Relaxed structures: CaF2

One point defect at a time was put into CaF2: F vacancy; Ca interstitial; Li interstitial. The perfect cell has 24 atoms. Its lattice was held, and the atoms relaxed.

A neutral Ca interstitial in CaF2 (Fm-3m), 24-atom cell, relaxed in PBE (VASP):
{"group": "Fm-3m", "cell": {"a": 11.031}, "sites": [["Ca", "4a", 0, 0, 0], ["Ca", "8c", 0.25, 0.25, 0.25], ["Ca", "24e", 0, 0, 0.2789], ["F", "32f", 0.1209, 0.1209, 0.1209], ["F", "32f", 0.1339, 0.1339, 0.3661]]}

A neutral Li interstitial in CaF2 (Fm-3m), 24-atom cell, relaxed in PBE (VASP):
{"group": "Fm-3m", "cell": {"a": 11.031}, "sites": [["Ca", "8c", 0.25, 0.25, 0.25], ["Ca", "24e", 0, 0, 0.263], ["F", "32f", 0.1189, 0.1189, 0.1189], ["F", "32f", 0.1311, 0.1311, 0.3689], ["Li", "4a", 0, 0, 0]]}
